Relaxed structures: In2Ga2SSe3

Biaxial strain was applied to In2Ga2SSe3 in the (0001) plane. Positive strain is tensile. The atoms and the rest of the lattice relaxed, so that the only stress is the imposed one.

In2Ga2SSe3 (P3m1), -0.5% biaxial strain in the (0001) plane, relaxed in PBE+D3(BJ) (Quantum ESPRESSO):
{"group": "P3m1", "cell": {"a": 3.822, "c": 16.297}, "sites": [["Ga", "1b", "1/3", "2/3", 0.3321], ["Ga", "1c", "2/3", "1/3", 0.8387], ["In", "1b", "1/3", "2/3", 0.1716], ["In", "1c", "2/3", "1/3", 0.6778], ["S", "1b", "1/3", "2/3", 0.8991], ["Se", "1b", "1/3", "2/3", 0.5918], ["Se", "1c", "2/3", "1/3", 0.0856], ["Se", "1c", "2/3", "1/3", 0.4033]]}

In2Ga2SSe3 (P3m1), -1% biaxial strain in the (0001) plane, relaxed in PBE+D3(BJ) (Quantum ESPRESSO) (doubtful):
{"group": "P3m1", "cell": {"a": 3.803, "c": 16.361}, "sites": [["Ga", "1b", "1/3", "2/3", 0.3317], ["Ga", "1c", "2/3", "1/3", 0.8385], ["In", "1b", "1/3", "2/3", 0.1718], ["In", "1c", "2/3", "1/3", 0.6782], ["S", "1b", "1/3", "2/3", 0.8992], ["Se", "1b", "1/3", "2/3", 0.5918], ["Se", "1c", "2/3", "1/3", 0.0855], ["Se", "1c", "2/3", "1/3", 0.4032]]}

In2Ga2SSe3 (P3m1), -1.5% biaxial strain in the (0001) plane, relaxed in PBE+D3(BJ) (Quantum ESPRESSO) (doubtful):
{"group": "P3m1", "cell": {"a": 3.783, "c": 16.41}, "sites": [["Ga", "1b", "1/3", "2/3", 0.3316], ["Ga", "1c", "2/3", "1/3", 0.8381], ["In", "1b", "1/3", "2/3", 0.1722], ["In", "1c", "2/3", "1/3", 0.6784], ["S", "1b", "1/3", "2/3", 0.8992], ["Se", "1b", "1/3", "2/3", 0.5916], ["Se", "1c", "2/3", "1/3", 0.0855], ["Se", "1c", "2/3", "1/3", 0.4034]]}

In2Ga2SSe3 (P3m1), -1.5% biaxial strain in the (0001) plane, other dimensions held, relaxed in PBE+D3(BJ) (Quantum ESPRESSO) (doubtful):
{"group": "P3m1", "cell": {"a": 3.783, "c": 16.228}, "sites": [["Ga", "1b", "1/3", "2/3", 0.3321], ["Ga", "1c", "2/3", "1/3", 0.8391], ["In", "1b", "1/3", "2/3", 0.1714], ["In", "1c", "2/3", "1/3", 0.678], ["S", "1b", "1/3", "2/3", 0.9006], ["Se", "1b", "1/3", "2/3", 0.5904], ["Se", "1c", "2/3", "1/3", 0.0839], ["Se", "1c", "2/3", "1/3", 0.4045]]}
